Relaxed structures: TiSe

In TiSe, every Ti atom was replaced by Cr, Fe or Hf. Each began in the structure of TiSe, and the atoms and the lattice relaxed within its symmetry.

TiSe (P63/mmc), relaxed in optB86b-vdW (VASP):
{"group": "P6_3/mmc", "cell": {"a": 3.398, "c": 6.797}, "sites": [["Se", "2c", "1/3", "2/3", 0.25], ["Ti", "2a", 0, 0, 0]]}

TiSe (P63/mmc), relaxed in OFR2 (VASP):
{"group": "P6_3/mmc", "cell": {"a": 3.391, "c": 6.751}, "sites": [["Se", "2c", "1/3", "2/3", 0.25], ["Ti", "2a", 0, 0, 0]]}

CrSe (P63/mmc), spin-polarized, not the ground state, relaxed in optB86b-vdW (VASP):
{"group": "P6_3/mmc", "cell": {"a": 3.713, "c": 5.952}, "sites": [["Cr", "2a", 0, 0, 0], ["Se", "2c", "1/3", "2/3", 0.25]]}

CrSe (P63/mmc), spin-polarized, not the ground state, relaxed in OFR2 (VASP):
{"group": "P6_3/mmc", "cell": {"a": 3.735, "c": 6.104}, "sites": [["Cr", "2a", 0, 0, 0], ["Se", "2c", "1/3", "2/3", 0.25]]}

FeSe (P63/mmc), spin-polarized, relaxed in PBEsol (our DFT code):
{"group": "P6_3/mmc", "cell": {"a": 3.708, "c": 4.873}, "sites": [["Fe", "2a", 0, 0, 0], ["Se", "2c", "1/3", "2/3", 0.25]]}

FeSe (P63/mmc), spin-polarized, relaxed in optB86b-vdW (VASP) (doubtful):
{"group": "P6_3/mmc", "cell": {"a": 3.788, "c": 4.971}, "sites": [["Fe", "2a", 0, 0, 0], ["Se", "2c", "1/3", "2/3", 0.25]]}

FeSe (P63/mmc), spin-polarized, relaxed in OFR2 (VASP) (doubtful):
{"group": "P6_3/mmc", "cell": {"a": 3.8, "c": 4.954}, "sites": [["Fe", "2a", 0, 0, 0], ["Se", "2c", "1/3", "2/3", 0.25]]}

HfSe (P63/mmc), relaxed in optB86b-vdW (VASP):
{"group": "P6_3/mmc", "cell": {"a": 3.435, "c": 7.47}, "sites": [["Hf", "2a", 0, 0, 0], ["Se", "2c", "1/3", "2/3", 0.25]]}

HfSe (P63/mmc), relaxed in HISS (our DFT code):
{"group": "P6_3/mmc", "cell": {"a": 3.432, "c": 7.424}, "sites": [["Hf", "2a", 0, 0, 0], ["Se", "2c", "1/3", "2/3", 0.25]]}

HfSe (P63/mmc), relaxed in HSE06 (our DFT code):
{"group": "P6_3/mmc", "cell": {"a": 3.438, "c": 7.446}, "sites": [["Hf", "2a", 0, 0, 0], ["Se", "2c", "1/3", "2/3", 0.25]]}

HfSe (P63/mmc), held on the lattice of TiSe, relaxed in optB86b-vdW (VASP):
{"group": "P6_3/mmc", "cell": {"a": 3.398, "c": 6.797}, "sites": [["Hf", "2a", 0, 0, 0], ["Se", "2c", "1/3", "2/3", 0.25]]}

HfSe (P63/mmc), held on the lattice of TiSe, relaxed in OFR2 (VASP):
{"group": "P6_3/mmc", "cell": {"a": 3.391, "c": 6.751}, "sites": [["Hf", "2a", 0, 0, 0], ["Se", "2c", "1/3", "2/3", 0.25]]}

HfSe (P63/mmc), held on the lattice of TiSe, relaxed in HISS (our DFT code):
{"group": "P6_3/mmc", "cell": {"a": 3.357, "c": 6.757}, "sites": [["Hf", "2a", 0, 0, 0], ["Se", "2c", "1/3", "2/3", 0.25]]}

HfSe (P63/mmc), held on the lattice of TiSe, relaxed in HSE06 (our DFT code):
{"group": "P6_3/mmc", "cell": {"a": 3.366, "c": 6.786}, "sites": [["Hf", "2a", 0, 0, 0], ["Se", "2c", "1/3", "2/3", 0.25]]}
